Relaxed structures: CdHgZnTe3

In CdHgZnTe3, every Te atom was replaced by S or Se. Each began in the structure of CdHgZnTe3, and the atoms and the lattice relaxed within its symmetry.

CdHgZnTe3 (P3m1), relaxed in r2SCAN:
{"group": "P3m1", "cell": {"a": 4.528, "c": 11.16}, "sites": [["Cd", "1c", "2/3", "1/3", 0.6715], ["Hg", "1b", "1/3", "2/3", 0.3237], ["Te", "1a", 0, 0, 0.764], ["Te", "1b", "1/3", "2/3", 0.0706], ["Te", "1c", "2/3", "1/3", 0.4187], ["Zn", "1a", 0, 0, 0.0015]]}

CdHgZnS3 (P3m1), relaxed in r2SCAN:
{"group": "P3m1", "cell": {"a": 4.032, "c": 10.034}, "sites": [["Cd", "1c", "2/3", "1/3", 0.6735], ["Hg", "1b", "1/3", "2/3", 0.3192], ["S", "1a", 0, 0, 0.7685], ["S", "1b", "1/3", "2/3", 0.0666], ["S", "1c", "2/3", "1/3", 0.4222], ["Zn", "1a", 0, 0, 0]]}

CdHgZnSe3 (P3m1), relaxed in r2SCAN:
{"group": "P3m1", "cell": {"a": 4.223, "c": 10.465}, "sites": [["Cd", "1c", "2/3", "1/3", 0.673], ["Hg", "1b", "1/3", "2/3", 0.3209], ["Se", "1a", 0, 0, 0.7668], ["Se", "1b", "1/3", "2/3", 0.0676], ["Se", "1c", "2/3", "1/3", 0.4211], ["Zn", "1a", 0, 0, 0.0006]]}
